Mg2Pb2Se3Te (P3m1)

This crystal was modelled from Mg2Cd2Se3Te (P3m1; itself made from CdSe by substitution) by replacing Cd by Pb.

PBE: plane-wave DFT (our DFT code), gave the structure
PBE0: hybrid DFT (VASP), at the PBE geometry
PET-MAD-S 1.6: machine-learned potential, relaxed for itself

Computing times, on virtual CPUs of a shared Intel Xeon (Granite Rapids) server
Method | k-points | One run
PBE (our DFT code) | 6×6×2 | 64 s on 1 CPU
r2SCAN (our DFT code) | 6×6×2 | 52 s on 1 CPU
PBE0 (VASP) | 4×4×1 | not given
PET-MAD-S 1.6 | n/a | under 1 s on 1 CPU
One run is the wall time to compute the 8-atom cell from scratch, at fixed geometry with those k-points, plus any analysis of its bands, orbitals and charges, which differs between methods.

A machine-learned potential finds that this structure, once disturbed, distorts and gains at least 54 meV per atom. The PBE0 k-mesh misses a band edge, which was reached by a step of 0.15 eV along the PBE bands. Spin-orbit coupling is left out of the properties listed below, though the crystal holds Pb and Te. In PBE, the conduction edge lies off the points of symmetry and was only roughly located, which at times puts the electron mass 10% or more off. In PBE, the valence edge lies off the points of symmetry and was only roughly located, which at times puts the hole mass 10% or more off.

Trigonal, P3m1 (No. 156), with a = 4.508 Å, c = 15.915 Å
Mg 1a (0, 0, 0.4669), 1b (1/3, 2/3, 0.2679)
Se 1a (0, 0, 0.8237), 1b (1/3, 2/3, 0.1009), 1a (0, 0, 0.3027)
Pb 1b (1/3, 2/3, 0.7386), 1a (0, 0, 0.0190)
Te 1b (1/3, 2/3, 0.5286)

Property | Method and value
Band gap (eV) | PBE gives 1.52, PBE0 gives 2.74
Formation energy (eV/atom) | PBE gives −0.730, PET-MAD-S 1.6 gives −0.859
Volume per atom (Å³) | PBE gives 35.02, PET-MAD-S 1.6 gives 34.07
Harmonic-mean electron mass (m_e) | PBE gives 0.672
Harmonic-mean hole mass (m_e) | PBE gives 1.04
Highest TO phonon at Γ (cm⁻¹) | PBE gives 277, PET-MAD-S 1.6 gives 287

In PBE the gap is indirect; the valence edge is mainly Se p and Te p.

At 0 K, PBE finds a vibration that is very soft or unstable.